Relaxed structures: TaWMo3

The amount of V in TaWMo3 was varied, by putting it in place of one Ta atom in cells of 45 and 25 atoms. In each cell the atoms and the lattice relaxed.

TaWMo3 (I4mm), relaxed in HSEsol:
{"group": "I4mm", "cell": {"a": 3.146, "c": 15.829}, "sites": [["Mo", "2a", 0, 0, 0.004], ["Mo", "2a", 0, 0, 0.599], ["Mo", "2a", 0, 0, 0.7966], ["Ta", "2a", 0, 0, 0.3998], ["W", "2a", 0, 0, 0.2006]]}

V substituting for Ta in TaWMo3 (I4mm), 11.1% V, relaxed in r2SCAN:
{"group": "I4mm", "cell": {"a": 9.508, "c": 15.936}, "sites": [["Mo", "2a", 0, 0, 0.3296], ["Mo", "2a", 0, 0, 0.5367], ["Mo", "2a", 0, 0, 0.7349], ["Mo", "8c", 0.1649, 0.1649, 0.8309], ["Mo", "8c", 0.165, 0.165, 0.0354], ["Mo", "8c", 0.1667, 0.1667, 0.2338], ["Mo", "8d", 0, 0.3329, 0.7343], ["Mo", "8d", 0, 0.3335, 0.5365], ["Mo", "8d", 0, 0.3335, 0.3299], ["Ta", "8c", 0.1671, 0.1671, 0.4335], ["Ta", "8d", 0, 0.3322, 0.9335], ["V", "2a", 0, 0, 0.9338], ["W", "2a", 0, 0, 0.1321], ["W", "8c", 0.1668, 0.1668, 0.6329], ["W", "8d", 0, 0.3329, 0.1325]]}

V substituting for Ta in TaWMo3 (I4mm), 11.1% V, relaxed in PBEsol:
{"group": "I4mm", "cell": {"a": 9.449, "c": 15.843}, "sites": [["Mo", "2a", 0, 0, 0.3298], ["Mo", "2a", 0, 0, 0.5365], ["Mo", "2a", 0, 0, 0.7349], ["Mo", "8c", 0.1649, 0.1649, 0.8311], ["Mo", "8c", 0.165, 0.165, 0.0352], ["Mo", "8c", 0.1667, 0.1667, 0.2339], ["Mo", "8d", 0, 0.3329, 0.7343], ["Mo", "8d", 0, 0.3335, 0.5362], ["Mo", "8d", 0, 0.3335, 0.33], ["Ta", "8c", 0.1671, 0.1671, 0.4334], ["Ta", "8d", 0, 0.3321, 0.9334], ["V", "2a", 0, 0, 0.9338], ["W", "2a", 0, 0, 0.1321], ["W", "8c", 0.1668, 0.1668, 0.633], ["W", "8d", 0, 0.3329, 0.1326]]}

V substituting for Ta in TaWMo3 (I4mm), 11.1% V, relaxed in HSE06:
{"group": "I4mm", "cell": {"a": 9.474, "c": 15.883}, "sites": [["Mo", "2a", 0, 0, 0.3291], ["Mo", "2a", 0, 0, 0.5371], ["Mo", "2a", 0, 0, 0.735], ["Mo", "8c", 0.1647, 0.1647, 0.8306], ["Mo", "8c", 0.1648, 0.1648, 0.0356], ["Mo", "8c", 0.1667, 0.1667, 0.2341], ["Mo", "8d", 0, 0.3328, 0.7346], ["Mo", "8d", 0, 0.3334, 0.3293], ["Mo", "8d", 0, 0.3335, 0.5368], ["Ta", "8c", 0.1671, 0.1671, 0.4335], ["Ta", "8d", 0, 0.3323, 0.9335], ["V", "2a", 0, 0, 0.9339], ["W", "2a", 0, 0, 0.1321], ["W", "8c", 0.1668, 0.1668, 0.6329], ["W", "8d", 0, 0.3328, 0.1324]]}

V substituting for Ta in TaWMo3 (I4mm), 20% V, relaxed in r2SCAN:
{"group": "I4", "cell": {"a": 7.077, "c": 15.892}, "sites": [["Mo", "2a", 0, 0, 0.3987], ["Mo", "2a", 0, 0, 0.597], ["Mo", "2a", 0, 0, 0.8032], ["Mo", "8c", 0.0988, 0.2972, 0.3022], ["Mo", "8c", 0.0989, 0.2974, 0.098], ["Mo", "8c", 0.1006, 0.3002, 0.8994], ["Ta", "8c", 0.1008, 0.3008, 0.6999], ["V", "2a", 0, 0, 0.1996], ["W", "2a", 0, 0, 0.0011], ["W", "8c", 0.1005, 0.3003, 0.5005]]}

V substituting for Ta in TaWMo3 (I4mm), 20% V, relaxed in PBEsol:
{"group": "I4", "cell": {"a": 7.035, "c": 15.788}, "sites": [["Mo", "2a", 0, 0, 0.3986], ["Mo", "2a", 0, 0, 0.5973], ["Mo", "2a", 0, 0, 0.803], ["Mo", "8c", 0.0989, 0.2972, 0.3021], ["Mo", "8c", 0.0989, 0.2974, 0.0983], ["Mo", "8c", 0.1005, 0.3002, 0.8993], ["Ta", "8c", 0.101, 0.3008, 0.7], ["V", "2a", 0, 0, 0.1996], ["W", "2a", 0, 0, 0.001], ["W", "8c", 0.1004, 0.3003, 0.5005]]}

V substituting for Ta in TaWMo3 (I4mm), 20% V, relaxed in HSE06:
{"group": "I4", "cell": {"a": 7.052, "c": 15.838}, "sites": [["Mo", "2a", 0, 0, 0.3984], ["Mo", "2a", 0, 0, 0.5967], ["Mo", "2a", 0, 0, 0.8038], ["Mo", "8c", 0.0987, 0.2967, 0.3027], ["Mo", "8c", 0.0987, 0.297, 0.0979], ["Mo", "8c", 0.1007, 0.3002, 0.8991], ["Ta", "8c", 0.1006, 0.3007, 0.6999], ["V", "2a", 0, 0, 0.1996], ["W", "2a", 0, 0, 0.0011], ["W", "8c", 0.1007, 0.3003, 0.5006]]}

V substituting for Ta in TaWMo3 (I4mm), 20% V, relaxed in HSEsol:
{"group": "I4", "cell": {"a": 7.009, "c": 15.745}, "sites": [["Mo", "2a", 0, 0, 0.3984], ["Mo", "2a", 0, 0, 0.5968], ["Mo", "2a", 0, 0, 0.8037], ["Mo", "8c", 0.0987, 0.2968, 0.3025], ["Mo", "8c", 0.0987, 0.297, 0.098], ["Mo", "8c", 0.1007, 0.3002, 0.8991], ["Ta", "8c", 0.1007, 0.3007, 0.6999], ["V", "2a", 0, 0, 0.1996], ["W", "2a", 0, 0, 0.0011], ["W", "8c", 0.1006, 0.3003, 0.5006]]}
